Tetragonal Ti2Fe2In from first principles

This crystal was built from Ti2Co2In (P4/mbm) by replacing Co by Ni, then replacing Ni by Fe.

Structure relaxed by r2SCAN in the program VASP. Also run on that structure: PBEsol+SOC (VASP). Relaxed separately: PBEsol (GPAW) and the machine-learned potential PET-OMat-S.

Computing times, on virtual CPUs of a shared Intel Xeon server
Method | k-points | One run
r2SCAN (VASP) | 5×5×10 | not given
PBEsol (GPAW) | 5×5×10 | 2.1 min on 8 CPUs
PBEsol+SOC (VASP) | 5×5×10 | not given
PET-OMat-S | n/a | under 1 s on 1 CPU
One run is the wall time to compute the 10-atom cell from scratch, at fixed geometry with those k-points, plus any analysis of its bands, orbitals and charges, which differs between methods.

r2SCAN tends to overstate a metal's moments. The density of states is a broadened average over interpolated bands, and can be 20% or more from the value at the Fermi level itself. The spins were started parallel, and another order may lie lower.

Tetragonal, P4/mbm (No. 127), with a = 7.037 Å, c = 3.151 Å
Ti 4g (0.325, 0.175, 0)
Fe 4h (0.112, 0.388, 1/2)
In 2b (0, 0, 1/2)

Property | Method and value
Formation energy (eV/atom) | PBEsol gives −0.175, PET-OMat-S gives −0.128
Spin moment per atom (μB) | PBEsol gives 0.50, PBEsol+SOC gives 0.53
Volume per atom (Å³) | PBEsol gives 14.69, PET-OMat-S gives 15.39
Bulk modulus (GPa) | PET-OMat-S gives 124
Density of states at E_F (states/eV per atom) | PBEsol gives 0.90, PBEsol+SOC gives 0.91

At 0 K, PET-OMat-S finds no imaginary vibration in a supercell of 40 atoms.